Crystal record: Al2Sn2O7 (C2/c)

This crystal was modelled from Al2Ge2O7 (C2/c) by replacing Ge by Sn.

How was it computed?
The geometry is from r2SCAN (VASP, 520 eV cutoff) under symmetry constraints. Single-point runs followed with the hybrid HSE06 (VASP). Values from PBEsol (VASP) follow a separate relaxation.

Computing times, on virtual CPUs of a shared AMD EPYC server
Method | k-points | One run
r2SCAN (VASP) | 4×4×2 | not given
r2SCAN (GPAW) | 4×4×2 | 15 min on 8 CPUs
PBEsol (VASP) | 4×4×2 | not given
mBEEF (VASP) | 4×4×2 | not given
revTPSS (VASP) | 4×4×2 | not given
HSE06 (VASP) | 2×2×1 | not given
sX-LDA (VASP) | 2×2×1 | not given
One run is the wall time to compute the 22-atom cell from scratch, at fixed geometry with those k-points, plus any analysis of its bands, orbitals and charges, which differs between methods.

An atom moved by 0.9 Å as the cell relaxed, so its bonds may not be those that it was built with. The cell's proportions changed by 24% as it relaxed.

What does the calculation predict?
Property | r2SCAN | HSE06 | PBEsol
Band gap (eV) | 2.83 | 3.94 | 2.14
Formation energy (eV/atom) | −2.411 | n/a | −2.245
Volume per atom (Å³) | 12.92 | n/a | 13.00
Harmonic-mean electron mass (m_e) | 0.364 | n/a | 0.340

In r2SCAN the gap is direct; the valence edge is mainly O p; the conduction edge is mainly Sn s and O s. The force field rigid-ion Morse has no result, as it relaxes the crystal to another structure.

What is known of its stability?
At 0 K, the machine-learned potential SevenNet-l3i5 finds no imaginary vibration at the zone centre.

Where are the atoms?
data_Al2Sn2O7
_symmetry_space_group_name_H-M 'C2/c'
_symmetry_Int_Tables_number 15
_cell_length_a 7.833
_cell_length_b 7.207
_cell_length_c 10.434
_cell_angle_alpha 90
_cell_angle_beta 105.12
_cell_angle_gamma 90
loop_
_atom_site_label
_atom_site_fract_x
_atom_site_fract_y
_atom_site_fract_z
O1 0 0.3741 0.25
O2 0.0932 0.1217 0.5607
O3 0.3006 0.1891 0.1115
O4 0.209 0.0235 0.3344
Al1 0.3546 0.4123 0.031
Sn1 0.2381 0.2857 0.2738

Al has 5 O at 1.80 to 1.91 Å; Sn has 5 O at 1.92 to 2.15 Å.